Relaxed structures: Ti2O3

In Ti2O3, one Ti atom in 16 was replaced by V, Nb or Sb. All runs used one cell of 40 atoms, in which the atoms and the lattice relaxed.

V substituting for Ti in Ti2O3 (R-3c), 1 in 16, spin-polarized, relaxed in r2SCAN:
{"group": "R3", "cell": {"a": 10.158, "c": 13.835}, "sites": [["O", "9b", 0.0003, 0.3434, 0.25], ["O", "9b", 0.0004, 0.1569, 0.7506], ["O", "9b", 0.0005, 0.8425, 0.2484], ["O", "9b", 0.0096, 0.8332, 0.5835], ["O", "9b", 0.0102, 0.6757, 0.0831], ["O", "9b", 0.0108, 0.1775, 0.0832], ["O", "9b", 0.1617, 0.4878, 0.0842], ["O", "9b", 0.1661, 0.6749, 0.5838], ["Ti", "3a", 0, 0, 0.1539], ["Ti", "3a", 0, 0, 0.6559], ["Ti", "3a", 0, 0, 0.8456], ["Ti", "9b", 0.0004, 0.4996, 0.1554], ["Ti", "9b", 0.1663, 0.8327, 0.1779], ["Ti", "9b", 0.1667, 0.8328, 0.678], ["Ti", "9b", 0.1678, 0.3371, 0.9888], ["V", "3a", 0, 0, 0.3433]]}

V substituting for Ti in Ti2O3 (R-3c), 1 in 16, spin-polarized, relaxed in PBEsol:
{"group": "R3", "cell": {"a": 10.051, "c": 13.907}, "sites": [["O", "9b", 0.0003, 0.3447, 0.2503], ["O", "9b", 0.0005, 0.1561, 0.7509], ["O", "9b", 0.0033, 0.8452, 0.2485], ["O", "9b", 0.0108, 0.8332, 0.5838], ["O", "9b", 0.0115, 0.677, 0.0833], ["O", "9b", 0.0125, 0.1789, 0.0832], ["O", "9b", 0.1647, 0.492, 0.0834], ["O", "9b", 0.1653, 0.6749, 0.5841], ["Ti", "3a", 0, 0, 0.1537], ["Ti", "3a", 0, 0, 0.6554], ["Ti", "3a", 0, 0, 0.8471], ["Ti", "9b", 0.1663, 0.3336, 0.4882], ["Ti", "9b", 0.1665, 0.8322, 0.6791], ["Ti", "9b", 0.1673, 0.3358, 0.1782], ["Ti", "9b", 0.1691, 0.3399, 0.9882], ["V", "3a", 0, 0, 0.3409]]}

Nb substituting for Ti in Ti2O3 (R-3c), 1 in 16, relaxed in r2SCAN:
{"group": "R3", "cell": {"a": 10.188, "c": 13.884}, "sites": [["Nb", "3a", 0, 0, 0.3412], ["O", "9b", 0.0003, 0.3441, 0.2507], ["O", "9b", 0.0009, 0.1574, 0.7507], ["O", "9b", 0.002, 0.8389, 0.2448], ["O", "9b", 0.0088, 0.8333, 0.5839], ["O", "9b", 0.0093, 0.1768, 0.0835], ["O", "9b", 0.0125, 0.6771, 0.0829], ["O", "9b", 0.1607, 0.4889, 0.0853], ["O", "9b", 0.1666, 0.6748, 0.5844], ["Ti", "3a", 0, 0, 0.1525], ["Ti", "3a", 0, 0, 0.6572], ["Ti", "3a", 0, 0, 0.8449], ["Ti", "9b", 0, 0.5017, 0.3446], ["Ti", "9b", 0.1661, 0.8294, 0.4909], ["Ti", "9b", 0.1665, 0.3359, 0.1775], ["Ti", "9b", 0.1675, 0.3371, 0.989]]}

Nb substituting for Ti in Ti2O3 (R-3c), 1 in 16, relaxed in PBEsol:
{"group": "R3", "cell": {"a": 10.084, "c": 13.985}, "sites": [["Nb", "3a", 0, 0, 0.3417], ["O", "9b", 0.0005, 0.3458, 0.2508], ["O", "9b", 0.0008, 0.1562, 0.7509], ["O", "9b", 0.0018, 0.8406, 0.2444], ["O", "9b", 0.0099, 0.8332, 0.5839], ["O", "9b", 0.0103, 0.1781, 0.0833], ["O", "9b", 0.0136, 0.6786, 0.083], ["O", "9b", 0.1604, 0.4878, 0.0852], ["O", "9b", 0.1664, 0.6757, 0.5847], ["Ti", "3a", 0, 0, 0.1509], ["Ti", "3a", 0, 0, 0.6562], ["Ti", "3a", 0, 0, 0.8462], ["Ti", "9b", 0.0003, 0.5019, 0.3457], ["Ti", "9b", 0.1657, 0.8288, 0.4898], ["Ti", "9b", 0.1662, 0.3362, 0.1784], ["Ti", "9b", 0.1675, 0.3378, 0.9882]]}

Sb substituting for Ti in Ti2O3 (R-3c), 1 in 16, relaxed in r2SCAN:
{"group": "R3", "cell": {"a": 10.315, "c": 13.762}, "sites": [["O", "9b", 0.0027, 0.1558, 0.7481], ["O", "9b", 0.0049, 0.169, 0.0837], ["O", "9b", 0.0092, 0.8333, 0.5792], ["O", "9b", 0.0125, 0.6776, 0.0838], ["O", "9b", 0.0128, 0.3344, 0.5826], ["O", "9b", 0.1348, 0.4603, 0.0825], ["O", "9b", 0.1573, 0.1504, 0.2522], ["O", "9b", 0.1699, 0.6765, 0.5835], ["Sb", "3a", 0, 0, 0.365], ["Ti", "3a", 0, 0, 0.1513], ["Ti", "3a", 0, 0, 0.6525], ["Ti", "3a", 0, 0, 0.8408], ["Ti", "9b", 0.0012, 0.5035, 0.3435], ["Ti", "9b", 0.0075, 0.5031, 0.8458], ["Ti", "9b", 0.0122, 0.5026, 0.656], ["Ti", "9b", 0.1698, 0.8287, 0.4892]]}

Sb substituting for Ti in Ti2O3 (R-3c), 1 in 16, relaxed in PBEsol:
{"group": "R3", "cell": {"a": 10.199, "c": 13.893}, "sites": [["O", "9b", 0.0008, 0.3471, 0.2496], ["O", "9b", 0.0027, 0.1549, 0.748], ["O", "9b", 0.0061, 0.1715, 0.0847], ["O", "9b", 0.0104, 0.8326, 0.5801], ["O", "9b", 0.0157, 0.6788, 0.083], ["O", "9b", 0.1362, 0.4608, 0.0834], ["O", "9b", 0.1608, 0.152, 0.2501], ["O", "9b", 0.1705, 0.6783, 0.5838], ["Sb", "3a", 0, 0, 0.3638], ["Ti", "3a", 0, 0, 0.1516], ["Ti", "3a", 0, 0, 0.6512], ["Ti", "3a", 0, 0, 0.8416], ["Ti", "9b", 0.0005, 0.5031, 0.345], ["Ti", "9b", 0.0068, 0.5033, 0.8473], ["Ti", "9b", 0.0139, 0.5031, 0.6544], ["Ti", "9b", 0.1694, 0.8275, 0.4879]]}
